Computed properties of WSeO6 (Pmma)

This crystal was derived from WMoO6 (Pmma; itself made from WO3 by substitution) by replacing Mo by Se.

Method
Structure relaxed by PBE in the program VASP. Relaxed separately: the machine-learned potential MACE-MPA-0.

Computing times, on virtual CPUs of a shared server
Method | k-points | One run
PBE (VASP) | 4×4×8 | 2.9 min on 8 CPUs
MACE-MPA-0 | n/a | under 1 s on 1 CPU
One run is the wall time to compute the 16-atom cell from scratch, at fixed geometry with those k-points, plus any analysis of its bands, orbitals and charges, which differs between methods.

A machine-learned potential finds that this structure, once disturbed, distorts and gains at least 104 meV per atom. The density of states is a broadened average over interpolated bands, and can be 20% or more from the value at the Fermi level itself. The orbitals' densities at the program's own Fermi level add up to more than the PBE density of states. Two such values in three are over 10% too low, and some by half.

Properties
Method | Formation energy (eV/atom) | Volume per atom (Å³) | Density of states within 0.4 eV of E_F (states/eV per atom)
PBE | −1.032 | 14.52 | 0.38
MACE-MPA-0 | n/a | 14.06 | n/a

It has no band gap in PBE, and the states at the Fermi level are mainly O p.

Stability
At 0 K, MACE-MPA-0 finds it unstable, with imaginary vibration at the zone centre (down to 301i cm⁻¹).

Structure
data_WSeO6
_symmetry_space_group_name_H-M 'Pmma'
_symmetry_Int_Tables_number 51
_cell_length_a 7.425
_cell_length_b 7.352
_cell_length_c 4.255
_cell_angle_alpha 90
_cell_angle_beta 90
_cell_angle_gamma 90
loop_
_atom_site_label
_atom_site_fract_x
_atom_site_fract_y
_atom_site_fract_z
O1 0.25 0 0.4722
O2 0.25 0.5 0.5023
O3 0.75 0.2465 0.0011
O4 0 0.5 0
O5 0 0 0
Se1 0.25 0 0.0901
W1 0.75 0.5 0.0878